Ti2Ta3Hf3 (Immm)

Ti2Ta3Hf3 was built from Ti2Ta3Nb3 (Immm) by replacing Nb by Hf.

We optimised the atoms and lattice with plane-wave r2SCAN in VASP, keeping the symmetry. For comparison we relaxed it with PBEsol (VASP), the machine-learned potential SevenNet-0 and SG4 (VASP).

Computing times, on virtual CPUs of a shared Intel Xeon server
Method | k-points | One run
r2SCAN (VASP) | 12×12×12 | 5.5 min on 16 CPUs
PBEsol (VASP) | 12×12×12 | 3.6 min on 12 CPUs
SG4 (VASP) | 12×12×12 | 3.7 min on 12 CPUs
SevenNet-0 | n/a | under 1 s on 1 CPU
One run is the wall time to compute the 8-atom cell from scratch, at fixed geometry with those k-points, plus any analysis of its bands, orbitals and charges, which differs between methods.

A machine-learned potential finds that this structure, once disturbed, distorts and gains at least 36 meV per atom. SG4 is a GGA for solids, built on the semiclassical atom's expansion to fourth order. The density of states is a broadened average over interpolated bands, and can be 20% or more from the value at the Fermi level itself.

The crystal is orthorhombic, Immm (No. 71), with a = 3.432 Å, b = 4.768 Å, c = 18.842 Å. Its sites are Ti 4i (0, 0, 0.2581); Hf 2c (0, 0, 1/2), 4j (1/2, 0, 0.1288); Ta 2a (0, 0, 0), 4j (0, 1/2, 0.1267).

Formation energy (eV/atom): r2SCAN gives 0.184, PBEsol gives 0.156, SevenNet-0 gives 0.073, SG4 gives 0.164
Volume per atom (Å³): r2SCAN gives 19.27, PBEsol gives 18.64, SevenNet-0 gives 19.41, SG4 gives 18.79
Density of states at E_F (states/eV per atom): r2SCAN gives 1.74, PBEsol gives 1.79, SG4 gives 1.80

It has no band gap in r2SCAN, and the states at the Fermi level are mainly Ta d, Ti d and Hf d.

At 0 K, SevenNet-0 finds almost no stiffness against one strain. In r2SCAN it is unstable against its elements.